Trigonal Sn3SrNb2O9 from first principles

Sn3SrNb2O9 was built from Ba3SrNb2O9 (P-3m1) by replacing Ba by Sn.

How was it computed?
We optimised the atoms and lattice with plane-wave PBEsol in VASP, keeping the symmetry. For comparison we relaxed it with the machine-learned potential MACE-MPA-0.

Computing times, on virtual CPUs of a shared server
Method | k-points | One run
PBEsol (VASP) | 5×5×4 | 3.1 min on 2 CPUs
MACE-MPA-0 | n/a | under 1 s on 1 CPU
One run is the wall time to compute the 15-atom cell from scratch, at fixed geometry with those k-points, plus any analysis of its bands, orbitals and charges, which differs between methods.

A machine-learned potential finds that this structure, once disturbed, distorts and gains at least 124 meV per atom.

What does the calculation predict?
Property | Method and value
Band gap (eV) | PBEsol gives 2.08
Formation energy (eV/atom) | PBEsol gives −2.119, MACE-MPA-0 gives −2.130
Volume per atom (Å³) | PBEsol gives 15.54, MACE-MPA-0 gives 16.37
Harmonic-mean hole mass (m_e) | PBEsol gives 0.65

In PBEsol the gap is direct; the valence edge is mainly O p and Sn s; the conduction edge is mainly Sn p.

What is known of its stability?
At 0 K, MACE-MPA-0 finds it unstable, with imaginary vibration at the zone centre (down to 174i cm⁻¹).

Where are the atoms?
data_Sn3SrNb2O9
_symmetry_space_group_name_H-M 'P-3m1'
_symmetry_Int_Tables_number 164
_cell_length_a 5.769
_cell_length_b 5.769
_cell_length_c 8.088
_cell_angle_alpha 90
_cell_angle_beta 90
_cell_angle_gamma 120
loop_
_atom_site_label
_atom_site_fract_x
_atom_site_fract_y
_atom_site_fract_z
O1 0.1657 0.3313 0.2779
O2 0 0.5 0
Sr1 0 0 0.5
Nb1 0.3333 0.6667 0.1853
Sn1 0 0 0
Sn2 0.6667 0.3333 0.2068

Sr has 6 O at 2.44 Å; Nb has 6 O at 1.84 to 2.24 Å.